Computed properties of Ti3Co4Ag (P3m1)

The starting structure is that of Ti (P6_3/mmc), with 1/2 of the Ti replaced by Co and 1/8 of the Ti replaced by Ag in one ordered arrangement.

We optimised the atoms and lattice with plane-wave PBEsol in VASP, keeping the symmetry. We then ran r2SCAN (VASP) and rMS-RPBEl (VASP) on the result. For comparison we relaxed it with the machine-learned potential PET-OMat-S.

Computing times, on virtual CPUs of a shared Intel Xeon server
Method | k-points | One run
PBEsol (VASP) | 15×15×2 | not given
r2SCAN (VASP) | 15×15×2 | not given
rMS-RPBEl (VASP) | 15×15×2 | not given
PET-OMat-S | n/a | under 1 s on 1 CPU
PBEsol+DMFT (w2dynamics) | 16×16×2 | 22 min on 16 CPUs
One run is the wall time to compute the 8-atom cell from scratch, at fixed geometry with those k-points, plus any analysis of its bands, orbitals and charges, which differs between methods. DMFT's k-points and times are for primitive cells, which can have fewer atoms, and one run covers its bands and all the iterations of its loop.

A machine-learned potential finds that this structure, once disturbed, distorts and gains at least 19 meV per atom. rMS-RPBEl is a regularised meta-GGA “made simple”, meant for molecules on metals. The density of states is a broadened average over interpolated bands, and can be 20% or more from the value at the Fermi level itself. The spins were started parallel, and another order may lie lower.

Method | Formation energy (eV/atom) | Spin moment per atom (μB) | Volume per atom (Å³) | Density of states at E_F (states/eV per atom)
PBEsol | 0.154 | 0.63 | 13.20 | 1.23
PET-OMat-S | 0.150 | n/a | 13.95 | n/a
r2SCAN | n/a | 0.78 | n/a | 0.85
rMS-RPBEl | n/a | 0.72 | n/a | 0.85

It has no band gap in PBEsol, and the states at the Fermi level are mainly Co d and Ti d. Dynamical mean-field theory (PBEsol+DMFT in w2dynamics; U = 7.3 eV and J = 0.88 eV on Co d; U = 3.7 eV and J = 0.57 eV on Ti d) describes the paramagnet at 600 K. Such results depend on U and J. The paramagnet is a metal whose quasiparticles are damped, so its mass enhancement is rough. It has a mass enhancement of 1.9 and unscreened d moments of up to 1.0 μB.

At 0 K, PET-OMat-S finds it unstable, with imaginary vibration at the zone centre (down to 39i cm⁻¹). In PBEsol it is unstable against its elements.

The crystal is trigonal (P3m1). Its primitive cell in extended XYZ format, in Å:
8
Lattice="2.696 0 0 -1.348 2.3348 0 0 0 16.7796" pbc="T T T"
Ti 1.348 0.778 1.324
Ti 0 0 7.162
Ti 1.348 0.778 9.515
Co 0 0 3.288
Co 1.348 0.778 5.14
Co 0 0 11.624
Co 1.348 0.778 13.411
Ag 0 0 15.654